Relaxed structures: Y2ScInN4

In Y2ScInN4, every Sc atom was replaced by Al or Ga. Each began in the structure of Y2ScInN4, and the atoms and the lattice relaxed within its symmetry.

Y2ScInN4 (I-4m2), relaxed in MS2 (VASP):
{"group": "I-4m2", "cell": {"a": 4.762, "c": 9.421}, "sites": [["In", "2d", 0, 0.5, 0.75], ["N", "4e", 0, 0, 0.2594], ["N", "4f", 0, 0.5, 0.001], ["Sc", "2b", 0, 0, 0.5], ["Y", "2a", 0, 0, 0], ["Y", "2c", 0, 0.5, 0.25]]}

Y2ScInN4 (I-4m2), relaxed in PBEsol (SIESTA):
{"group": "I-4m2", "cell": {"a": 4.754, "c": 9.402}, "sites": [["In", "2d", 0, 0.5, 0.75], ["N", "4e", 0, 0, 0.2603], ["N", "4f", 0, 0.5, 0.0021], ["Sc", "2b", 0, 0, 0.5], ["Y", "2a", 0, 0, 0], ["Y", "2c", 0, 0.5, 0.25]]}

Y2AlInN4 (I-4m2), unstable to distortion according to a learned potential, relaxed in MS2 (VASP):
{"group": "I-4m2", "cell": {"a": 4.772, "c": 8.954}, "sites": [["Al", "2b", 0, 0, 0.5], ["In", "2d", 0, 0.5, 0.75], ["N", "4e", 0, 0, 0.2765], ["N", "4f", 0, 0.5, 0.5036], ["Y", "2a", 0, 0, 0], ["Y", "2c", 0, 0.5, 0.25]]}

Y2GaInN4 (I-4m2), unstable to distortion according to a learned potential, relaxed in MS2 (VASP):
{"group": "I-4m2", "cell": {"a": 4.828, "c": 8.929}, "sites": [["Ga", "2b", 0, 0, 0.5], ["In", "2d", 0, 0.5, 0.75], ["N", "4e", 0, 0, 0.2704], ["N", "4f", 0, 0.5, 0.5045], ["Y", "2a", 0, 0, 0], ["Y", "2c", 0, 0.5, 0.25]]}

Y2GaInN4 (I-4m2), unstable to distortion according to a learned potential, relaxed in PBEsol (SIESTA):
{"group": "I-4m2", "cell": {"a": 4.824, "c": 8.954}, "sites": [["Ga", "2b", 0, 0, 0.5], ["In", "2d", 0, 0.5, 0.75], ["N", "4e", 0, 0, 0.2678], ["N", "4f", 0, 0.5, 0.5035], ["Y", "2a", 0, 0, 0], ["Y", "2c", 0, 0.5, 0.25]]}

Y2GaInN4 (I-4m2), held on the lattice of Y2ScInN4, relaxed in PBE (VASP):
{"group": "I-4m2", "cell": {"a": 4.792, "c": 9.473}, "sites": [["Ga", "2b", 0, 0, 0.5], ["In", "2d", 0, 0.5, 0.75], ["N", "4e", 0, 0, 0.2662], ["N", "4f", 0, 0.5, 0.5018], ["Y", "2a", 0, 0, 0], ["Y", "2c", 0, 0.5, 0.25]]}

Y2GaInN4 (I-4m2), held on the lattice of Y2ScInN4, relaxed in MS2 (VASP):
{"group": "I-4m2", "cell": {"a": 4.762, "c": 9.421}, "sites": [["Ga", "2b", 0, 0, 0.5], ["In", "2d", 0, 0.5, 0.75], ["N", "4e", 0, 0, 0.2675], ["N", "4f", 0, 0.5, 0.5027], ["Y", "2a", 0, 0, 0], ["Y", "2c", 0, 0.5, 0.25]]}
